Crystal record: CdZrAg (P63/mmc)

This crystal was derived from MgZrAg (P63/mmc) by replacing Mg by Cd.

Method
The geometry is from r2SCAN (our DFT code, 500 eV cutoff) under symmetry constraints. Values from the hybrid HSE06 (our DFT code) follow a separate relaxation.

Computing times, on virtual CPUs of a shared AMD EPYC server
Method | k-points | One run
r2SCAN (our DFT code) | 8×8×6 | 37 s on 1 CPU
TM (VASP) | 8×8×6 | not given
LAK (VASP) | 8×8×6 | not given
HSE06 (our DFT code) | 7×7×5 | 43 s on 4 CPUs
One run is the wall time to compute the 6-atom cell from scratch, at fixed geometry with those k-points, plus any analysis of its bands, orbitals and charges, which differs between methods.

The plasma energy is the unscreened one, from the bands' slopes on the Fermi surface, which was sampled on a fine grid of its own, and not on the k-mesh. It is not the plasmon's energy, which is shifted by transitions between bands. Among metals that have been measured, Drude fits to optical data mostly come within 10% of such values for simple and noble metals. They are up to about 40% lower for transition metals and their compounds, and lower still for strongly correlated ones. The mean over directions is a root mean square, and can be far from the value in any one direction: here the values in the basal plane and along c differ by a factor of up to 2.8. The resistivity is only the part that phonons cause in a perfect, ordered crystal, by the Boltzmann equation with harmonic phonons and no thermal expansion. In tests, half of 74 compounds measured 1.1 to 2 times r2SCAN's value, or 1.2 to 2.1 times PBEsol's, in part from their defects. A quarter measured more, carbides often several times as much, and a few about a third less than was computed. The mean over directions is the inverse of the mean conductivity, and is near a polycrystal's value. HSE06 tends to make a metal's bands too wide and its moments too large, so a GGA is often nearer to measurement.

Structure
The crystal is hexagonal (P63/mmc). Its primitive cell in POSCAR format:
CdZrAg
1.0
4.8483 0 0
-2.4241 4.1987 0
0 0 5.7857
Cd Zr Ag
2 2 2
Direct
0.3333 0.6667 0.25
0.6667 0.3333 0.75
0 0 0
0 0 0.5
0.3333 0.6667 0.75
0.6667 0.3333 0.25

Stability
At 0 K, r2SCAN finds no imaginary vibration in a supercell of 108 atoms.

Properties
Property | r2SCAN | HSE06
Formation energy (eV/atom) | −0.125 | −0.093
Volume per atom (Å³) | 19.63 | 19.87
Resistivity from phonons at 300 K (mean over directions), in μΩ cm | 34.5 | n/a
Drude plasma energy (mean over directions), in eV | 4.33 | n/a

It has no band gap in r2SCAN. It has none in HSE06 either. LAK in the program VASP disagrees on the volume per atom, giving 21.32 Å³.